Computed properties of Ti4GaSnN2 (P-6m2)

This crystal was derived from Zr4GaSnN2 (P-6m2) by replacing Zr by Ti.

r2SCAN: meta-GGA DFT (our DFT code), gave the structure
PBEsol: plane-wave DFT (our DFT code), relaxed for itself

Computing times, on virtual CPUs of a shared Intel Xeon server
Method | k-points | One run
r2SCAN (our DFT code) | 14×14×3 | 74 s on 1 CPU
PBEsol (our DFT code) | 14×14×3 | 59 s on 1 CPU
SCAN+rVV10 (VASP) | 14×14×3 | not given
r2SCAN+SOC (our DFT code) | 14×14×3 | 2.6 min on 2 CPUs
HSE06 (our DFT code) | 11×11×3 | 83 s on 6 CPUs
One run is the wall time to compute the 8-atom cell from scratch, at fixed geometry with those k-points, plus any analysis of its bands, orbitals and charges, which differs between methods.

The resistivity is only the part that phonons cause in a perfect, ordered crystal, by the Boltzmann equation with harmonic phonons and no thermal expansion. In tests, half of 74 compounds measured 1.1 to 2 times r2SCAN's value, or 1.2 to 2.1 times PBEsol's, in part from their defects. A quarter measured more, carbides often several times as much, and a few about a third less than was computed. The mean over directions is the inverse of the mean conductivity, and is near a polycrystal's value.

Property | r2SCAN | PBEsol
Formation energy (eV/atom) | −1.238 | −1.275
Volume per atom (Å³) | 13.58 | 13.32
Resistivity from phonons at 300 K (mean over directions), in μΩ cm | 26.7 | 24.4
Bulk modulus (GPa) | n/a | 166

It has no band gap in r2SCAN, and the states at the Fermi level are mainly Ti d. It has none in HSE06 either.

At 0 K, r2SCAN finds no imaginary vibration in a supercell of 400 atoms.

data_Ti4GaSnN2
_symmetry_space_group_name_H-M 'P-6m2'
_symmetry_Int_Tables_number 187
_cell_length_a 3.048
_cell_length_b 3.048
_cell_length_c 13.498
_cell_angle_alpha 90
_cell_angle_beta 90
_cell_angle_gamma 120
loop_
_atom_site_label
_atom_site_fract_x
_atom_site_fract_y
_atom_site_fract_z
N1 0.3333 0.6667 0.2424
Ga1 0.6667 0.3333 0
Ti1 0.6667 0.3333 0.3282
Ti2 0 0 0.1591
Sn1 0 0 0.5